Crystal record: Co3InFeO6 (Cm)

The starting structure is that of Zn3InGaO6 (R3m), with Ga replaced by Fe, and Zn replaced by Co.

Method
VASP relaxed the atoms and the lattice in PBE+U, with PBE PAW potentials (O, Fe_pv, Co, In_d), a 520 eV cutoff, Gaussian smearing of 0.05 eV, U = 5.3 eV on Fe d, U = 3.32 eV on Co d and 7×4×2 k-points along the computed cell's own vectors. r2SCAN was run once at that geometry, with no U, from the same starting spins. The spins are collinear and spin–orbit coupling is left out, so no moment has an orbital part. An atom's moment is the part within a sphere round it, so the atoms' moments needn't add up to the cell's. In a test, such moments on V to Ni lay typically 0.2 to 0.4 μB from measured ordered moments. In a test, a search of spin orders like the one below ended with antiparallel spins for three in four known antiferromagnets, and with parallel ones for seven in eight ferromagnets.

Computing times, on virtual CPUs of a shared server
Method | k-points | Work | Runs | Total CPU time
PBE+U (VASP) | 7×4×2 | 1 cell of 22 atoms, relaxed | 16 | 30 h
r2SCAN (VASP) | 7×4×2 | 1 cell of 22 atoms, fixed geometry | 1 | 1.9 h
A total includes any relaxation, mostly from another method's geometry, and further runs for band edges, spin states, other properties or references, whose cells and meshes can differ.

The relaxed crystal lies within 0.1 Å of the higher symmetry R3m. In a test of crystals so near a higher symmetry, about one in twenty had stopped over 1 meV per atom short of its minimum. The PBE+U formation energy is against the pure elements, each relaxed by the same method but with no U on Fe or Co. It includes the fitted corrections of Wang et al. (2021) that the Materials Project uses: −0.687 eV for each O, −2.256 eV for each Fe and −1.638 eV for each Co. In a test on known compounds, such values lay typically 0.05 eV per atom from measured enthalpies, and over 0.18 in one case of ten. It doesn't show whether the crystal is stable against other compounds.

Results
Property | Method and value
Net spin moment of the 22-atom cell | PBE+U gives 0.00 μB, r2SCAN gives 0.00 μB
Formation energy | PBE+U gives −1.550 eV/atom
Volume | PBE+U gives 12.28 Å³ per atom

In PBE+U the state given has antiparallel spins that cancel, and a gap at the computed k-points. Its spins started with sizes of 5 μB on Fe and 4 μB on Co. The cell was doubled to hold this order. The crystal was first relaxed from a start with parallel spins, and two other patterns of signs were then tried at that geometry. The lower lay 84 meV per atom of Co or Fe below the first state, so it was relaxed in its turn and is the one given. The first had parallel spins, with a net moment of 27.97 μB for this cell. An order that wasn't tried may lie lower. The relaxation kept the symmetry of the atoms and their starting spins. Any distortions of under 0.02 Å were then averaged out. The crystal started in the space group R3m and ended in Cm. That change may belong to this one state at 0 K, and need not be seen in a sample.

Structure
The crystal is monoclinic (Cm). Its 22-atom cell in POSCAR format:
Co3InFeO6
1.0
3.3481 0 0
0 -5.8034 -0.0001
0 1.9343 -13.9005
O Fe Co In
12 2 6 2
Direct
0.5 0.4161 0.7401
0 0.0886 0.2661
0 0.1858 0.5565
0.5 0.3019 0.4117
0.5 0.1949 0.0824
0 0.3089 0.925
0 0.9161 0.7401
0.5 0.5886 0.2661
0.5 0.6858 0.5565
0 0.8019 0.4117
0 0.6949 0.0824
0.5 0.8089 0.925
0 0.13 0.4109
0.5 0.63 0.4109
0 0.2624 0.782
0.5 0.2424 0.2247
0.5 0.3671 0.5972
0.5 0.7624 0.782
0 0.7424 0.2247
0 0.8671 0.5972
0 0.0018 0.0033
0.5 0.5018 0.0033

Spin moments in μB, in the same order of atoms:
PBE+U: −0.01 0.06 0.05 0.04 −0.04 0.04 0.01 −0.06 −0.05 −0.04 0.04 −0.04 4.20 −4.20 2.66 −2.67 −2.66 −2.66 2.67 2.66 0.00 0.00
r2SCAN: −0.01 0.04 0.04 0.04 −0.05 0.05 0.01 −0.04 −0.04 −0.04 0.05 −0.05 3.93 −3.93 2.58 −2.60 −2.58 −2.58 2.60 2.58 0.00 0.00